Relaxed structures: ScFe

In ScFe, a fraction x of the Fe atoms was replaced by Ru. Every composition used one cell of 8 atoms with 4 of these sites, and the atoms and the lattice relaxed.

ScFe (Pm-3m), spin-polarized, relaxed in PBEsol (our DFT code):
{"group": "Pm-3m", "cell": {"a": 3.087}, "sites": [["Fe", "1b", 0.5, 0.5, 0.5], ["Sc", "1a", 0, 0, 0]]}

ScFe (Pm-3m), spin-polarized, relaxed in MS0 (VASP) (doubtful):
{"group": "Pm-3m", "cell": {"a": 3.132}, "sites": [["Fe", "1b", 0.5, 0.5, 0.5], ["Sc", "1a", 0, 0, 0]]}

Sc4Fe3Ru (Im-3m), spin-polarized, relaxed in r2SCAN (our DFT code) (doubtful):
{"group": "Im-3m", "cell": {"a": 6.466}, "sites": [["Fe", "6b", 0, 0, 0.5], ["Ru", "2a", 0, 0, 0], ["Sc", "8c", 0.25, 0.25, 0.25]]}

Sc2FeRu (P4/mmm), spin-polarized, relaxed in PBEsol (our DFT code):
{"group": "P4/mmm", "cell": {"a": 4.438, "c": 3.141}, "sites": [["Fe", "1b", 0, 0, 0.5], ["Ru", "1d", 0.5, 0.5, 0.5], ["Sc", "2f", 0, 0.5, 0]]}

Sc2FeRu (P4/mmm), spin-polarized, relaxed in LDA (VASP) (doubtful):
{"group": "P4/mmm", "cell": {"a": 4.381, "c": 3.104}, "sites": [["Fe", "1b", 0, 0, 0.5], ["Ru", "1d", 0.5, 0.5, 0.5], ["Sc", "2f", 0, 0.5, 0]]}

Sc2FeRu (P4/mmm), spin-polarized, relaxed in r2SCAN (our DFT code) (doubtful):
{"group": "P4/mmm", "cell": {"a": 4.472, "c": 3.303}, "sites": [["Fe", "1b", 0, 0, 0.5], ["Ru", "1d", 0.5, 0.5, 0.5], ["Sc", "2f", 0, 0.5, 0]]}

Sc2FeRu (P4/mmm), spin-polarized, relaxed in MS0 (VASP):
{"group": "P4/mmm", "cell": {"a": 4.455, "c": 3.288}, "sites": [["Fe", "1b", 0, 0, 0.5], ["Ru", "1d", 0.5, 0.5, 0.5], ["Sc", "2f", 0, 0.5, 0]]}

Sc2FeRu (P4/mmm), spin-polarized, relaxed in HSE06 (our DFT code) (doubtful):
{"group": "P4/mmm", "cell": {"a": 4.626, "c": 3.196}, "sites": [["Fe", "1b", 0, 0, 0.5], ["Ru", "1d", 0.5, 0.5, 0.5], ["Sc", "2f", 0, 0.5, 0]]}

Sc4FeRu3 (Im-3m), spin-polarized, relaxed in r2SCAN (our DFT code):
{"group": "Im-3m", "cell": {"a": 6.411}, "sites": [["Fe", "2a", 0, 0, 0], ["Ru", "6b", 0, 0, 0.5], ["Sc", "8c", 0.25, 0.25, 0.25]]}

Sc4FeRu3 (Im-3m), spin-polarized, relaxed in MS0 (VASP) (doubtful):
{"group": "Im-3m", "cell": {"a": 6.455}, "sites": [["Fe", "2a", 0, 0, 0], ["Ru", "6b", 0, 0, 0.5], ["Sc", "8c", 0.25, 0.25, 0.25]]}

Sc4FeRu3 (Im-3m), spin-polarized, relaxed in HSE06 (our DFT code) (doubtful):
{"group": "Im-3m", "cell": {"a": 6.449}, "sites": [["Fe", "2a", 0, 0, 0], ["Ru", "6b", 0, 0, 0.5], ["Sc", "8c", 0.25, 0.25, 0.25]]}

ScRu (Pm-3m), relaxed in MS0 (VASP):
{"group": "Pm-3m", "cell": {"a": 3.204}, "sites": [["Ru", "1b", 0.5, 0.5, 0.5], ["Sc", "1a", 0, 0, 0]]}

ScRu (Pm-3m), relaxed in HSE06 (our DFT code):
{"group": "Pm-3m", "cell": {"a": 3.188}, "sites": [["Ru", "1b", 0.5, 0.5, 0.5], ["Sc", "1a", 0, 0, 0]]}
